Computed properties of Ag4ZrCO6 (C2)

This crystal was built from Li4ZrCO6 (C2; itself made from Li2CO3 by substitution) by replacing Li by Ag.

We optimised the atoms and lattice with plane-wave PBE in VASP, keeping the symmetry. We then ran the hybrid HSE06@PBE (GPAW) and mBJ (VASP) on the result.

Computing times, on virtual CPUs of a shared server
Method | k-points | One run
PBE (VASP) | 6×6×5 | not given
mBJ (VASP) | 6×6×5 | not given
HSE06@PBE (GPAW) | 3×3×3 | 5.9 min on 6 CPUs
One run is the wall time to compute the 12-atom cell from scratch, at fixed geometry with those k-points, plus any analysis of its bands, orbitals and charges, which differs between methods.

An atom moved by 1.2 Å as the cell relaxed, so its bonds may not be those that it was built with. The cell's proportions changed by 33% as it relaxed. A machine-learned potential finds that this structure, once disturbed, distorts and gains at least 35 meV per atom. The formation energy's elemental references include diamond-cubic C.

The crystal is monoclinic (C2). Its primitive cell in fractional coordinates:
a, b, c = 7.044, 7.044, 5.892 Å; α, β, γ = 120.71°, 120.71°, 53.11°
Ag 0.6992 0.6104 0.4108
Ag 0.3896 0.3008 0.5892
Ag 0.061 0.4373 0.9684
Ag 0.5627 0.939 0.0316
C 0.1541 0.8459 0.5
O 0.6484 0.3516 0
O 0.3553 0.6447 0.5
O 0.2295 0.145 0.142
O 0.855 0.7705 0.858
O 0.9949 0.9049 0.6063
O 0.0951 0.0051 0.3937
Zr 0.9552 0.0448 0

Property | Method and value
Band gap (eV) | PBE gives 1.26, HSE06@PBE gives 2.58, mBJ gives 2.26
Formation energy (eV/atom) | PBE gives −1.162
Volume per atom (Å³) | PBE gives 16.00
Harmonic-mean electron mass (m_e) | PBE gives 0.814

In PBE the gap is nearly direct; the valence edge is mainly Ag d and O p; the conduction edge is mainly Ag d and Ag s. The machine-learned potential SevenNet-l3i5 has no result, as it relaxes the crystal to another structure.